Relaxed structures: PbBi2Te4

One point defect at a time was put into PbBi2Te4: Bi vacancy; Cu interstitial. The perfect cell has 28 atoms. Its lattice was held, and the atoms relaxed.

PbBi2Te4 (R-3m), relaxed in rev-vdW-DF2 (VASP):
{"group": "R-3m", "cell": {"a": 4.469, "c": 42.148}, "sites": [["Bi", "6c", 0, 0, 0.4277], ["Pb", "3a", 0, 0, 0], ["Te", "6c", 0, 0, 0.1347], ["Te", "6c", 0, 0, 0.2869]]}

A neutral Bi vacancy in PbBi2Te4 (R-3m), 28-atom cell, relaxed in rev-vdW-DF2 (VASP):
{"group": "R3m", "cell": {"a": 8.939, "c": 42.148}, "sites": [["Bi", "3a", 0, 0, 0.9257], ["Bi", "9b", 0.1682, 0.3365, 0.2632], ["Bi", "9b", 0.1703, 0.3405, 0.4027], ["Pb", "3a", 0, 0, 0.4934], ["Pb", "9b", 0.1686, 0.3372, 0.8324], ["Te", "3a", 0, 0, 0.2153], ["Te", "3a", 0, 0, 0.364], ["Te", "3a", 0, 0, 0.6405], ["Te", "3a", 0, 0, 0.787], ["Te", "9b", 0.0022, 0.5011, 0.6361], ["Te", "9b", 0.0022, 0.5011, 0.2143], ["Te", "9b", 0.0065, 0.5032, 0.787], ["Te", "9b", 0.1707, 0.3413, 0.6982]]}

A neutral Cu interstitial in PbBi2Te4 (R-3m), 28-atom cell, relaxed in rev-vdW-DF2 (VASP):
{"group": "R3m", "cell": {"a": 8.939, "c": 42.148}, "sites": [["Bi", "3a", 0, 0, 0.4363], ["Bi", "3a", 0, 0, 0.5879], ["Bi", "9b", 0.0033, 0.5017, 0.5798], ["Bi", "9b", 0.0092, 0.5046, 0.4339], ["Cu", "3a", 0, 0, 0.1991], ["Pb", "3a", 0, 0, 0.0115], ["Pb", "9b", 0.0055, 0.5027, 0.0072], ["Te", "3a", 0, 0, 0.1376], ["Te", "3a", 0, 0, 0.2938], ["Te", "3a", 0, 0, 0.7192], ["Te", "3a", 0, 0, 0.8724], ["Te", "9b", 0.1679, 0.3357, 0.4753], ["Te", "9b", 0.1687, 0.3374, 0.0537], ["Te", "9b", 0.1702, 0.3403, 0.6281], ["Te", "9b", 0.1705, 0.341, 0.2071]]}
